Relaxed structures: SrAuP

Superlattices of SrAuP and BaAuP were built with (001) interfaces. Each has n planes of Sr and then n of Ba, and n was varied. Indices refer to the conventional cell of the ordered crystal (I-4m2). Each stands free: its atoms and lattice relaxed, so the two kinds of layer share one in-plane lattice. The two pure crystals are given unstrained, in the same structure.

SrAuP (I-4m2), relaxed in r2SCAN:
{"group": "I-4m2", "cell": {"a": 4.319, "c": 14.985}, "sites": [["Au", "4e", 0, 0, 0.4099], ["P", "4f", 0, 0.5, 0.1726], ["Sr", "2a", 0, 0, 0], ["Sr", "2d", 0, 0.5, 0.75]]}

BaSrAu2P2 (I-4m2), 1 + 1 superlattice, relaxed in PBEsol:
{"group": "I-4m2", "cell": {"a": 4.355, "c": 14.957}, "sites": [["Au", "4e", 0, 0, 0.4083], ["Ba", "2a", 0, 0, 0], ["P", "4f", 0, 0.5, 0.1735], ["Sr", "2d", 0, 0.5, 0.75]]}

BaSrAu2P2 (Pmm2), 2 + 2 superlattice, relaxed in PBEsol:
{"group": "Pmm2", "cell": {"a": 4.366, "b": 4.367, "c": 14.921}, "sites": [["Au", "1a", 0, 0, 0.4134], ["Au", "1a", 0, 0, 0.5929], ["Au", "1d", 0.5, 0.5, 0.0876], ["Au", "1d", 0.5, 0.5, 0.905], ["Ba", "1a", 0, 0, 0.9988], ["Ba", "1b", 0, 0.5, 0.2514], ["P", "1b", 0, 0.5, 0.6707], ["P", "1b", 0, 0.5, 0.8245], ["P", "1c", 0.5, 0, 0.1746], ["P", "1c", 0.5, 0, 0.3312], ["Sr", "1c", 0.5, 0, 0.748], ["Sr", "1d", 0.5, 0.5, 0.5019]]}

BaAuP (I-4m2), relaxed in r2SCAN:
{"group": "I-4m2", "cell": {"a": 4.514, "c": 15.199}, "sites": [["Au", "4e", 0, 0, 0.4107], ["Ba", "2a", 0, 0, 0], ["Ba", "2d", 0, 0.5, 0.75], ["P", "4f", 0, 0.5, 0.1737]]}
